Relaxed structures: MoO3

In MoO3, one Mo atom in 8 (4-fold site) was replaced by Mn or Cd. All runs used one cell of 32 atoms, in which the atoms and the lattice relaxed.

Mn substituting for Mo (4-fold site) in MoO3 (P21/c), 1 in 8, spin-polarized, relaxed in PBEsol:
32
Lattice="7.2464 0.0054 -0.0216 0.0056 7.5288 0.0041 0.1276 0.0042 7.7777" pbc="T T T"
O 1.545 4.046 0.033
O 5.598 7.514 0.04
O 1.587 7.416 0.11
Mn 1.988 0.239 1.621
Mo 5.464 3.522 1.63
O 2.103 1.864 1.662
O 3.636 4.028 1.673
O 3.551 7.272 1.787
O 5.152 1.797 1.91
O 5.733 5.601 1.881
O 7.27 3.454 2.112
O 0.092 0.288 2.166
Mo 1.848 4.009 2.232
O 1.567 5.704 2.22
Mo 5.652 7.343 2.205
O 2.063 0.337 3.842
O 5.232 3.745 3.813
O 2.107 3.667 3.92
O 5.31 7.372 3.916
Mo 1.911 0.293 5.542
Mo 5.59 3.546 5.497
O 7.325 4.077 5.53
O 5.807 1.813 5.657
O 2.211 5.739 5.744
O 0.107 7.211 5.69
O 3.705 0.314 6.037
O 1.555 1.963 5.973
O 5.216 5.574 5.962
O 3.705 3.474 6.083
Mo 1.977 4.03 6.105
Mo 5.544 7.291 6.103
O 5.803 3.596 7.693

Cd substituting for Mo (4-fold site) in MoO3 (P21/c), 1 in 8, spin-polarized, relaxed in PBEsol:
32
Lattice="7.5294 -0.0094 -0.1054 -0.0102 7.7288 -0.0066 0.0414 -0.0074 7.865" pbc="T T T"
O 5.716 3.844 -0.078
O 1.761 4.239 -0.012
O 2.108 2.281 1.443
O 3.985 0.148 1.464
Mo 5.574 3.647 1.644
Cd 1.906 0.13 1.738
O 5.66 1.917 1.847
O 7.358 0.042 1.899
O 3.747 3.798 1.86
O 7.517 3.841 2.005
O 5.577 5.671 2.042
O 2.001 5.737 2.2
Mo 5.62 7.461 2.167
Mo 1.785 4.013 2.309
O 5.566 3.676 3.881
O 5.444 7.696 3.908
O 1.997 0.362 3.967
O 1.956 3.698 4.023
Mo 5.785 3.584 5.597
O 7.554 0.004 5.668
Mo 2.055 0.339 5.69
O 7.554 3.843 5.736
O 5.646 5.711 5.744
O 1.933 5.863 5.704
O 5.682 1.854 5.886
O 3.802 0.045 6.023
O 3.799 3.874 6.001
Mo 5.749 7.439 6.023
Mo 2.028 4.123 6.146
O 1.91 2.033 6.156
O 1.429 7.249 7.419
O 5.836 7.48 7.742
